Computed properties of Ca2Y2AgAuSe2Te4 (Amm2)

This crystal was derived from SrYAuSeTe2 (Cmcm) by replacing 50% of the Au by Ag in an ordered pattern, then replacing Sr by Ca.

How was it computed?
The DFT code relaxed the cell in r2SCAN, with the DFT code's soft PAW datasets, plane waves to 500 eV, Gaussian smearing of 0.02 eV. That geometry also served for the hybrid HSE06. A copy was also relaxed with PBEsol.

Computing times, on virtual CPUs of a shared AMD EPYC server
Method | k-points | One run
r2SCAN | 6×6×3 | 2.9 min on 1 CPU
PBEsol | 6×6×3 | 82 s on 1 CPU
HSE06 | 4×4×2 | 2 min on 2 CPUs
DD-r2SCANH+SOC | 4×4×2 | 5 min on 12 CPUs
One run is the wall time to compute the 12-atom cell from scratch, at fixed geometry with those k-points, plus any analysis of its bands, orbitals and charges, which differs between methods. One run of DD-r2SCANH+SOC leaves out the run for its permittivity. Semilocal runs correct the energies, forces and stresses of HSE06 for a coarse k-mesh, and a single run's time leaves them out.

Spin-orbit coupling is left out of the properties listed below, though the crystal holds Te. The HSE06 k-mesh is coarse, which can put its gap about 0.05 eV off.

What does the calculation predict?
Property | r2SCAN | HSE06 | PBEsol
Band gap (eV) | 1.16 | 1.49 | 0.69
Formation energy (eV/atom) | −1.425 | n/a | −1.243
Volume per atom (Å³) | 27.58 | n/a | 26.20
Bulk modulus (GPa) | n/a | n/a | 51
Harmonic-mean electron mass (m_e) | 0.854 | 0.740 | 0.569

In r2SCAN the conduction edge is mainly Y d.

What is known of its stability?
At 0 K, r2SCAN finds a vibration that is very soft or unstable, though PBEsol finds no imaginary vibration at the zone centre.

Where are the atoms?
The crystal is orthorhombic (Amm2). Its primitive cell in POSCAR format:
Ca2Y2AgAuSe2Te4
1.0
2.1429 -7.1642 0
2.1429 7.1642 0
0 0 10.777
Se Ca Y Te Ag Au
2 2 2 4 1 1
Direct
0.0894 0.9106 0.25
0.9098 0.0902 0.75
0.7387 0.2613 0.25
0.2604 0.7396 0.75
0.9995 0.0005 0.9958
0.9995 0.0005 0.5042
0.6496 0.3504 0.5607
0.3505 0.6495 0.4408
0.3505 0.6495 0.0592
0.6496 0.3504 0.9393
0.4795 0.5205 0.25
0.5231 0.4769 0.75